Relaxed structures: BaLa2ZrO6

A uniaxial stress strained BaLa2ZrO6 along [010]. Positive strain is tensile. Indices refer to the conventional cell of the ordered crystal (P21/c). The atoms and the rest of the lattice relaxed, so that the only stress is the imposed one.

BaLa2ZrO6 (P21/c), -1% uniaxial strain along [010], relaxed in PBEsol (VASP):
{"group": "P2_1/c", "cell": {"a": 10.169, "b": 5.475, "c": 6.026, "beta": 91.01}, "sites": [["Ba", "2c", 0, 0, 0.5], ["La", "4e", 0.2827, 0.543, 0.5592], ["O", "4e", 0.1444, 0.6966, 0.2961], ["O", "4e", 0.3091, 0.1263, 0.4477], ["O", "4e", 0.4459, 0.704, 0.2899], ["Zr", "2d", 0.5, 0, 0.5]]}

BaLa2ZrO6 (P21/c), -2% uniaxial strain along [010], relaxed in PBEsol (VASP):
{"group": "P2_1/c", "cell": {"a": 10.252, "b": 5.42, "c": 6.037, "beta": 91.0}, "sites": [["Ba", "2c", 0, 0, 0.5], ["La", "4e", 0.2828, 0.5441, 0.5612], ["O", "4e", 0.1441, 0.6934, 0.2976], ["O", "4e", 0.3101, 0.1252, 0.4477], ["O", "4e", 0.4457, 0.7017, 0.2908], ["Zr", "2d", 0.5, 0, 0.5]]}

BaLa2ZrO6 (P21/c), -3% uniaxial strain along [010], relaxed in PBEsol (VASP):
{"group": "P2_1/c", "cell": {"a": 10.336, "b": 5.365, "c": 6.047, "beta": 90.99}, "sites": [["Ba", "2c", 0, 0, 0.5], ["La", "4e", 0.2829, 0.5452, 0.5631], ["O", "4e", 0.1438, 0.6901, 0.2992], ["O", "4e", 0.3112, 0.124, 0.4479], ["O", "4e", 0.4454, 0.6994, 0.2917], ["Zr", "2d", 0.5, 0, 0.5]]}

BaLa2ZrO6 (P21/c), -3% uniaxial strain along [010], other dimensions held, relaxed in PBEsol (VASP):
{"group": "P2_1/c", "cell": {"a": 10.091, "b": 5.365, "c": 6.014, "beta": 91.01}, "sites": [["Ba", "2c", 0, 0, 0.5], ["La", "4e", 0.2823, 0.542, 0.5639], ["O", "4e", 0.1434, 0.6885, 0.3001], ["O", "4e", 0.3062, 0.1203, 0.4509], ["O", "4e", 0.4483, 0.6962, 0.2949], ["Zr", "2d", 0.5, 0, 0.5]]}
